Relaxed structures: SnGe3Si6

In SnGe3Si6, every Si atom was replaced by C or Pb. Each began in the structure of SnGe3Si6, and the atoms and the lattice relaxed within its symmetry.

SnGe3Si6 (I-4m2), relaxed in PBEsol (VASP):
{"group": "I-4m2", "cell": {"a": 3.964, "c": 28.045}, "sites": [["Ge", "2d", 0, 0.5, 0.75], ["Ge", "4f", 0, 0.5, 0.1523], ["Si", "4e", 0, 0, 0.1032], ["Si", "4e", 0, 0, 0.2989], ["Si", "4f", 0, 0.5, 0.5569], ["Sn", "2b", 0, 0, 0.5]]}

SnGe3Si6 (I-4m2), relaxed in TPSS (VASP):
{"group": "I-4m2", "cell": {"a": 3.994, "c": 28.309}, "sites": [["Ge", "2d", 0, 0.5, 0.75], ["Ge", "4f", 0, 0.5, 0.1521], ["Si", "4e", 0, 0, 0.1029], ["Si", "4e", 0, 0, 0.299], ["Si", "4f", 0, 0.5, 0.557], ["Sn", "2b", 0, 0, 0.5]]}

SnGe3Si6 (I-4m2), relaxed in MS1 (VASP):
{"group": "I-4m2", "cell": {"a": 3.969, "c": 28.135}, "sites": [["Ge", "2d", 0, 0.5, 0.75], ["Ge", "4f", 0, 0.5, 0.1529], ["Si", "4e", 0, 0, 0.1037], ["Si", "4e", 0, 0, 0.2986], ["Si", "4f", 0, 0.5, 0.5572], ["Sn", "2b", 0, 0, 0.5]]}

SnGe3C6 (I-4m2), unstable to distortion according to a learned potential, relaxed in PBEsol (VASP):
{"group": "I-4m2", "cell": {"a": 3.146, "c": 22.906}, "sites": [["C", "4e", 0, 0, 0.0978], ["C", "4e", 0, 0, 0.3007], ["C", "4f", 0, 0.5, 0.5625], ["Ge", "2d", 0, 0.5, 0.75], ["Ge", "4f", 0, 0.5, 0.1489], ["Sn", "2b", 0, 0, 0.5]]}

SnGe3C6 (I-4m2), unstable to distortion according to a learned potential, relaxed in TPSS (VASP):
{"group": "I-4m2", "cell": {"a": 3.194, "c": 23.188}, "sites": [["C", "4e", 0, 0, 0.0979], ["C", "4e", 0, 0, 0.3008], ["C", "4f", 0, 0.5, 0.562], ["Ge", "2d", 0, 0.5, 0.75], ["Ge", "4f", 0, 0.5, 0.1488], ["Sn", "2b", 0, 0, 0.5]]}

SnGe3C6 (I-4m2), unstable to distortion according to a learned potential, relaxed in MS1 (VASP):
{"group": "I-4m2", "cell": {"a": 3.157, "c": 22.918}, "sites": [["C", "4e", 0, 0, 0.0992], ["C", "4e", 0, 0, 0.3007], ["C", "4f", 0, 0.5, 0.5619], ["Ge", "2d", 0, 0.5, 0.75], ["Ge", "4f", 0, 0.5, 0.1489], ["Sn", "2b", 0, 0, 0.5]]}

SnGe3Pb6 (I-4m2), relaxed in PBEsol (VASP):
{"group": "I-4m2", "cell": {"a": 4.573, "c": 33.224}, "sites": [["Ge", "2d", 0, 0.5, 0.75], ["Ge", "4f", 0, 0.5, 0.1565], ["Pb", "4e", 0, 0, 0.1106], ["Pb", "4e", 0, 0, 0.2963], ["Pb", "4f", 0, 0.5, 0.553], ["Sn", "2b", 0, 0, 0.5]]}

SnGe3Pb6 (I-4m2), relaxed in TPSS (VASP):
{"group": "I-4m2", "cell": {"a": 4.638, "c": 33.744}, "sites": [["Ge", "2d", 0, 0.5, 0.75], ["Ge", "4f", 0, 0.5, 0.1562], ["Pb", "4e", 0, 0, 0.1102], ["Pb", "4e", 0, 0, 0.2964], ["Pb", "4f", 0, 0.5, 0.5528], ["Sn", "2b", 0, 0, 0.5]]}

SnGe3Pb6 (I-4m2), relaxed in MS1 (VASP):
{"group": "I-4m2", "cell": {"a": 4.577, "c": 33.382}, "sites": [["Ge", "2d", 0, 0.5, 0.75], ["Ge", "4f", 0, 0.5, 0.1563], ["Pb", "4e", 0, 0, 0.1102], ["Pb", "4e", 0, 0, 0.2965], ["Pb", "4f", 0, 0.5, 0.5529], ["Sn", "2b", 0, 0, 0.5]]}
